Relaxed structures: NiAl2

In NiAl2, every Al atom was replaced by Mo or Ru. Each began in the structure of NiAl2, and the atoms and the lattice relaxed within its symmetry.

NiAl2 (P-3m1), relaxed in PBEsol (Quantum ESPRESSO):
{"group": "P-3m1", "cell": {"a": 2.778, "c": 6.057}, "sites": [["Al", "2d", "1/3", "2/3", 0.8063], ["Ni", "1b", 0, 0, 0.5]]}

NiAl2 (P-3m1), relaxed in LDA (VASP):
{"group": "P-3m1", "cell": {"a": 2.762, "c": 5.998}, "sites": [["Al", "2d", "1/3", "2/3", 0.8051], ["Ni", "1b", 0, 0, 0.5]]}

NiMo2 (P-3m1), unstable to distortion according to a learned potential, relaxed in r2SCAN (VASP):
{"group": "P-3m1", "cell": {"a": 2.686, "c": 6.806}, "sites": [["Mo", "2d", "1/3", "2/3", 0.8162], ["Ni", "1b", 0, 0, 0.5]]}

NiRu2 (P-3m1), relaxed in LDA (VASP):
{"group": "P-3m1", "cell": {"a": 2.611, "c": 6.251}, "sites": [["Ni", "1b", 0, 0, 0.5], ["Ru", "2d", "1/3", "2/3", 0.8327]]}

NiMo2 (P-3m1), held on the lattice of NiAl2, relaxed in PBEsol (Quantum ESPRESSO):
{"group": "P-3m1", "cell": {"a": 2.778, "c": 6.058}, "sites": [["Mo", "2d", "1/3", "2/3", 0.8168], ["Ni", "1b", 0, 0, 0.5]]}

NiMo2 (P-3m1), held on the lattice of NiAl2, relaxed in r2SCAN (VASP):
{"group": "P-3m1", "cell": {"a": 2.77, "c": 6.062}, "sites": [["Mo", "2d", "1/3", "2/3", 0.816], ["Ni", "1b", 0, 0, 0.5]]}
